Relaxed structures: Li2S

Films of Li2S with (111) faces were cut to different thicknesses. Each has the bulk's composition, and bare surfaces. The in-plane lattice was held at the bulk's, and all atoms relaxed.

Li2S (Fm-3m), relaxed in PBE (GPAW):
{"group": "Fm-3m", "cell": {"a": 5.726}, "sites": [["Li", "8c", 0.25, 0.25, 0.25], ["S", "4a", 0, 0, 0]]}

The (111) surface of Li2S (Fm-3m), 6.6 Å film, relaxed in PBE (GPAW):
6
Lattice="4.0489 0 0 -2.0245 3.5065 0 0 0 17.9417" pbc="T T F"
Li 0 0 6.647
S 2.024 1.169 7.29
Li 0 2.338 8.171
Li 2.024 1.169 9.771
S 0 2.338 10.651
Li 0 0 11.295

The (111) surface of Li2S (Fm-3m), 9.9 Å film, relaxed in PBE (GPAW):
9
Lattice="4.0489 0 0 -2.0245 3.5065 0 0 0 21.2361" pbc="T T F"
Li 0 0 6.638
S 2.024 1.169 7.284
Li 0 2.338 8.152
Li 2.024 1.169 9.78
S 0 2.338 10.618
Li 0 0 11.456
Li 0 2.338 13.084
S 0 0 13.952
Li 2.024 1.169 14.598

The (111) surface of Li2S (Fm-3m), 13.2 Å film, relaxed in PBE (GPAW):
12
Lattice="4.0489 0 0 -2.0245 3.5065 0 0 0 24.5305" pbc="T T F"
Li 0 0 6.63
S 2.024 1.169 7.276
Li 0 2.338 8.144
Li 2.024 1.169 9.772
S 0 2.338 10.611
Li 0 0 11.437
Li 0 2.338 13.094
S 0 0 13.919
Li 2.024 1.169 14.759
Li 0 0 16.386
S 2.024 1.169 17.255
Li 0 2.338 17.9

The (111) surface of Li2S (Fm-3m), 16.5 Å film, relaxed in PBE (GPAW):
15
Lattice="4.0489 0 0 -2.0245 3.5065 0 0 0 27.825" pbc="T T F"
Li 0 0 6.623
S 2.024 1.169 7.269
Li 0 2.338 8.138
Li 2.024 1.169 9.765
S 0 2.338 10.604
Li 0 0 11.43
Li 0 2.338 13.085
S 0 0 13.912
Li 2.024 1.169 14.74
Li 0 0 16.395
S 2.024 1.169 17.221
Li 0 2.338 18.06
Li 2.024 1.169 19.687
S 0 2.338 20.556
Li 0 0 21.202
